Crystal record: ScZr4N5 (I4/m)

The starting structure is a calculated one from the Alexandria database (agm003660621).

We optimised the atoms and lattice with plane-wave r2SCAN in our DFT code, keeping the symmetry. For comparison we relaxed it with PBEsol (our DFT code) and the machine-learned potential PET-MAD-S 1.6.

Computing times, on virtual CPUs of a shared Intel Xeon server
Method | k-points | One run
r2SCAN (our DFT code) | 8×8×8 | 84 s on 1 CPU
r2SCAN (VASP) | 8×8×8 | not given
PBEsol (our DFT code) | 8×8×8 | 47 s on 1 CPU
r2SCAN+SOC (our DFT code) | 8×8×8 | 3.5 min on 2 CPUs
OFR2 (VASP) | 8×8×8 | not given
TASK (VASP) | 8×8×8 | not given
HSE06 (our DFT code) | 8×8×8 | 70 s on 8 CPUs
PET-MAD-S 1.6 | n/a | under 1 s on 1 CPU
One run is the wall time to compute the 10-atom cell from scratch, at fixed geometry with those k-points, plus any analysis of its bands, orbitals and charges, which differs between methods.

The density of states is a broadened average over interpolated bands, and can be 20% or more from the value at the Fermi level itself.

The crystal is tetragonal (I4/m). Its primitive cell in extended XYZ format, in Å:
10
Lattice="-3.6131 3.6131 2.2805 3.6131 -3.6131 2.2805 3.6131 3.6131 -2.2805" pbc="T T T"
N 0 0 2.28
N 5.076 0.707 0
N -1.463 2.906 2.28
N 0.707 2.15 0
N 2.906 1.463 2.28
Sc 0 0 0
Zr 2.876 1.452 0
Zr 0.737 2.162 2.28
Zr 1.452 4.35 0
Zr 2.162 -0.737 2.28

Property | Method and value
Formation energy (eV/atom) | r2SCAN gives −2.020, PBEsol gives −1.988, PET-MAD-S 1.6 gives −2.057
Volume per atom (Å³) | r2SCAN gives 11.91, PBEsol gives 11.65, PET-MAD-S 1.6 gives 11.97
Bulk modulus (GPa) | PBEsol gives 260, PET-MAD-S 1.6 gives 217
Density of states at E_F (states/eV per atom) | r2SCAN gives 0.27, PBEsol gives 0.28
Shear modulus (GPa) | PBEsol gives 168, PET-MAD-S 1.6 gives 144
Debye temperature from elasticity (K) | PBEsol gives 722, PET-MAD-S 1.6 gives 669
Highest phonon at Γ (cm⁻¹) | PBEsol gives 514, PET-MAD-S 1.6 gives 492

It has no band gap in r2SCAN, and the states at the Fermi level are mainly Zr d. It has none in HSE06 either.

At 0 K, PBEsol finds no imaginary vibration at the zone centre.